Relaxed structures: Ti3In

In Ti3In, one Ti atom in 18 was replaced by Zr or Hf. All runs used one cell of 24 atoms, in which the atoms and the lattice relaxed.

Ti3In (P63/mmc), relaxed in BEEF-vdW (VASP):
{"group": "P6_3/mmc", "cell": {"a": 5.923, "c": 4.793}, "sites": [["In", "2c", "1/3", "2/3", 0.25], ["Ti", "6h", 0.1642, 0.3284, 0.75]]}

Ti3In (P63/mmc), relaxed in r2SCAN+SOC (our DFT code):
{"group": "P6_3/mmc", "cell": {"a": 5.898, "c": 4.771}, "sites": [["In", "2d", "1/3", "2/3", 0.75], ["Ti", "6h", 0.1654, 0.3309, 0.25]]}

Ti3In (P63/mmc), relaxed in HSE06 (our DFT code):
{"group": "P6_3/mmc", "cell": {"a": 5.882, "c": 4.76}, "sites": [["In", "2c", "1/3", "2/3", 0.25], ["Ti", "6h", 0.1668, 0.3337, 0.75]]}

Zr substituting for Ti in Ti3In (P63/mmc), 1 in 18, relaxed in r2SCAN (our DFT code):
24
Lattice="5.9417 0 4.8006 -2.9699 5.114 4.7994 -2.9699 -5.114 4.7994" pbc="T T T"
Ti 0.005 -1.686 3.596
Ti 1.473 0.823 3.598
Ti -1.47 0.852 3.604
Ti -2.97 -3.414 5.999
In -0.008 -3.423 5.977
Ti 4.473 -0.855 5.994
Ti -1.505 -0.832 5.97
Ti 1.509 -0.844 5.966
In -2.97 1.717 5.999
Ti 0.016 1.666 6.005
In 2.98 1.691 6.023
Ti -1.501 4.259 6.005
Ti 1.499 -4.291 8.402
In -3.002 -1.708 8.413
In 3.005 -1.708 8.386
Zr 0.001 -1.645 8.4
Ti -4.47 0.852 8.394
Ti -1.522 0.87 8.392
Ti 1.524 0.87 8.407
In 0.001 3.39 8.4
Ti 2.967 3.428 8.404
Ti -1.506 -0.844 10.834
Ti 1.507 -0.832 10.83
Ti -0.013 1.666 10.795

Zr substituting for Ti in Ti3In (P63/mmc), 1 in 18, relaxed in PBEsol (our DFT code):
24
Lattice="5.8782 0 4.7596 -2.941 5.0579 4.7619 -2.941 -5.0579 4.7619" pbc="T T T"
Ti 0.005 -1.66 3.565
Ti -1.449 0.837 3.577
Ti 1.45 0.816 3.568
In -0.011 -3.386 5.929
Ti -1.487 -0.824 5.923
Ti 1.482 -0.834 5.916
Ti 4.43 -0.841 5.944
Ti -2.941 -3.386 5.952
Ti 0.012 1.64 5.959
In -2.941 1.697 5.952
In 2.948 1.672 5.973
Ti -1.493 4.216 5.958
Ti 1.487 -4.241 8.334
In -2.976 -1.69 8.349
In 2.972 -1.69 8.316
Zr -0.002 -1.618 8.332
Ti -4.433 0.837 8.328
Ti -1.503 0.859 8.326
Ti 1.498 0.859 8.338
In -0.002 3.357 8.332
Ti 2.931 3.398 8.337
Ti -1.487 -0.834 10.748
Ti 1.482 -0.824 10.741
Ti -0.017 1.64 10.705

Zr substituting for Ti in Ti3In (P63/mmc), 1 in 18, relaxed in BEEF-vdW (VASP):
24
Lattice="5.962 0 4.8235 -2.9815 5.1378 4.8241 -2.9815 -5.1378 4.8241" pbc="T T T"
Ti 0.005 -1.682 3.612
Ti -1.463 0.847 3.624
Ti 1.463 0.822 3.616
Ti -2.982 -3.441 6.03
In -0.009 -3.441 6.004
Ti 4.501 -0.85 6.024
Ti -1.499 -0.831 6
Ti 1.497 -0.842 5.994
In -2.982 1.724 6.03
Ti 0.014 1.663 6.035
Ti -1.521 4.288 6.035
In 2.99 1.697 6.056
Ti 1.517 -4.315 8.444
Zr -0.001 -1.652 8.442
In 3.014 -1.715 8.426
Ti -4.5 0.847 8.436
Ti -1.513 0.87 8.435
Ti 1.512 0.87 8.449
In -0.001 3.409 8.442
Ti 2.975 3.456 8.447
In -3.015 -1.715 8.457
Ti -0.015 1.663 10.848
Ti -1.498 -0.842 10.89
Ti 1.498 -0.831 10.884

Zr substituting for Ti in Ti3In (P63/mmc), 1 in 18, relaxed in r2SCAN+SOC (our DFT code):
24
Lattice="5.944 0 4.8003 -2.9711 5.1111 4.7992 -2.9711 -5.1111 4.7992" pbc="T T T"
Ti 0.005 -1.68 3.596
Ti 1.474 0.821 3.598
Ti -1.473 0.85 3.604
Ti -2.971 -3.415 5.999
In -0.009 -3.419 5.977
Ti 4.474 -0.853 5.994
Ti -1.509 -0.83 5.969
Ti 1.512 -0.843 5.965
In -2.971 1.719 5.999
Ti 0.016 1.659 6.005
In 2.982 1.692 6.022
Ti -1.5 4.258 6.006
Ti 1.499 -4.29 8.401
In -3.004 -1.709 8.414
In 3.006 -1.709 8.385
Zr 0.001 -1.639 8.399
Ti -4.469 0.85 8.395
Ti -1.524 0.868 8.391
Ti 1.527 0.868 8.407
In 0.001 3.386 8.399
Ti 2.968 3.431 8.403
Ti -1.509 -0.843 10.833
Ti 1.511 -0.83 10.83
Ti -0.014 1.659 10.793

Zr substituting for Ti in Ti3In (P63/mmc), 1 in 18, relaxed in HSE06 (our DFT code):
24
Lattice="5.9259 0 4.7844 -2.9627 5.1084 4.7841 -2.9627 -5.1084 4.7841" pbc="T T T"
Ti 0.003 -1.698 3.587
Ti 1.478 0.819 3.587
Ti -1.478 0.856 3.592
Ti 1.515 -0.846 5.949
Ti -2.963 -3.397 5.98
In -0.01 -3.421 5.961
Ti 4.449 -0.859 5.974
Ti -1.512 -0.833 5.952
In -2.963 1.717 5.98
Ti 0.014 1.682 5.983
In 2.973 1.688 6
Ti -1.485 4.249 5.987
Ti 1.485 -4.29 8.374
In -2.993 -1.706 8.384
Zr 0 -1.659 8.372
In 2.994 -1.706 8.361
Ti -4.448 0.856 8.368
Ti -1.527 0.875 8.364
Ti 1.527 0.875 8.38
In 0 3.386 8.372
Ti 2.96 3.41 8.374
Ti -1.514 -0.846 10.795
Ti 1.513 -0.833 10.793
Ti -0.014 1.682 10.762

Hf substituting for Ti in Ti3In (P63/mmc), 1 in 18, relaxed in r2SCAN (our DFT code):
24
Lattice="5.9333 0 4.7915 -2.9674 5.116 4.7925 -2.9674 -5.116 4.7925" pbc="T T T"
Ti 0.003 -1.687 3.59
Ti 1.47 0.826 3.591
Ti -1.47 0.851 3.598
Ti -2.968 -3.42 5.991
In -0.007 -3.422 5.971
Ti 4.466 -0.853 5.986
Ti -1.498 -0.836 5.97
Ti 1.496 -0.844 5.964
In -2.968 1.716 5.991
Ti 0.009 1.674 5.995
In 2.973 1.694 6.009
Ti -1.5 4.263 5.994
Ti 1.496 -4.29 8.389
In -2.996 -1.708 8.397
Hf -0.001 -1.657 8.386
In 2.994 -1.708 8.376
Ti -4.465 0.851 8.383
Ti -1.512 0.866 8.381
Ti 1.511 0.866 8.391
In -0.001 3.396 8.386
Ti 2.963 3.429 8.39
Ti -1.498 -0.844 10.808
Ti 1.497 -0.836 10.802
Ti -0.011 1.674 10.778

Hf substituting for Ti in Ti3In (P63/mmc), 1 in 18, relaxed in PBEsol (our DFT code):
24
Lattice="5.8712 0 4.7518 -2.9393 5.0596 4.7564 -2.9393 -5.0596 4.7564" pbc="T T T"
Ti 0.003 -1.66 3.561
Ti -1.45 0.837 3.572
Ti 1.448 0.818 3.562
Ti -2.94 -3.392 5.945
In -0.011 -3.386 5.923
Ti -1.481 -0.827 5.925
Ti 1.471 -0.833 5.916
Ti 4.424 -0.84 5.938
Ti 0.006 1.647 5.949
In -2.94 1.696 5.945
Ti -1.493 4.22 5.948
In 2.942 1.674 5.962
Ti 1.483 -4.241 8.324
In -2.971 -1.69 8.334
In 2.962 -1.69 8.308
Hf -0.004 -1.631 8.321
Ti -4.43 0.837 8.318
Ti -1.495 0.855 8.317
Ti 1.486 0.855 8.325
In -0.004 3.361 8.321
Ti 2.928 3.4 8.324
Ti -1.48 -0.833 10.726
Ti 1.473 -0.827 10.717
Ti -0.015 1.647 10.693

Hf substituting for Ti in Ti3In (P63/mmc), 1 in 18, relaxed in BEEF-vdW (VASP):
24
Lattice="5.9571 0 4.8147 -2.9788 5.1392 4.815 -2.9788 -5.1392 4.815" pbc="T T T"
Ti 0.004 -1.683 3.607
Ti -1.464 0.847 3.616
Ti 1.462 0.825 3.611
Ti -2.979 -3.448 6.019
In -0.008 -3.44 5.997
Ti -1.491 -0.833 5.996
Ti 1.49 -0.842 5.993
Ti 4.496 -0.849 6.014
In -2.979 1.724 6.019
Ti 0.01 1.671 6.024
In 2.987 1.699 6.04
Ti -1.518 4.29 6.023
Ti 1.516 -4.315 8.427
In -3.009 -1.715 8.437
Hf 0 -1.661 8.426
In 3.008 -1.715 8.415
Ti -4.494 0.847 8.422
Ti -1.505 0.866 8.42
Ti 1.504 0.866 8.432
In 0 3.414 8.426
Ti 2.974 3.457 8.43
Ti -0.01 1.671 10.828
Ti -1.49 -0.842 10.859
Ti 1.49 -0.833 10.856

Hf substituting for Ti in Ti3In (P63/mmc), 1 in 18, relaxed in r2SCAN+SOC (our DFT code):
24
Lattice="5.9339 0 4.7917 -2.9671 5.1133 4.7918 -2.9671 -5.1133 4.7918" pbc="T T T"
Ti 0.004 -1.683 3.59
Ti -1.472 0.849 3.597
Ti 1.47 0.825 3.592
Ti -2.967 -3.422 5.99
In -0.008 -3.419 5.972
Ti 4.465 -0.851 5.986
Ti -1.498 -0.834 5.969
Ti 1.497 -0.843 5.965
In -2.967 1.717 5.99
Ti 0.009 1.67 5.995
In 2.974 1.694 6.008
Ti -1.498 4.262 5.994
Ti 1.497 -4.289 8.387
In -2.995 -1.709 8.396
Hf 0 -1.654 8.386
In 2.994 -1.709 8.375
Ti -4.463 0.849 8.382
Ti -1.512 0.864 8.38
Ti 1.511 0.864 8.391
In 0 3.394 8.386
Ti 2.963 3.43 8.389
Ti -1.498 -0.843 10.806
Ti 1.498 -0.834 10.802
Ti -0.01 1.67 10.776

Hf substituting for Ti in Ti3In (P63/mmc), 1 in 18, relaxed in HSE06 (our DFT code):
24
Lattice="5.9208 0 4.7782 -2.9626 5.1062 4.7809 -2.9626 -5.1062 4.7809" pbc="T T T"
Ti 0.001 -1.697 3.584
Ti 1.476 0.823 3.582
Ti -1.479 0.854 3.59
Ti 1.506 -0.846 5.949
Ti -2.963 -3.401 5.976
In -0.011 -3.417 5.959
Ti 4.444 -0.857 5.969
Ti -1.512 -0.837 5.955
In -2.963 1.716 5.976
Ti 0.008 1.683 5.982
In 2.968 1.689 5.99
Ti -1.486 4.249 5.98
Ti 1.481 -4.284 8.367
In -2.992 -1.707 8.377
Hf -0.003 -1.66 8.365
In 2.987 -1.707 8.353
Ti -4.447 0.854 8.362
Ti -1.526 0.873 8.36
Ti 1.521 0.873 8.37
In -0.003 3.389 8.365
Ti 2.956 3.409 8.365
Ti -0.013 1.683 10.748
Ti -1.512 -0.846 10.781
Ti 1.507 -0.837 10.775
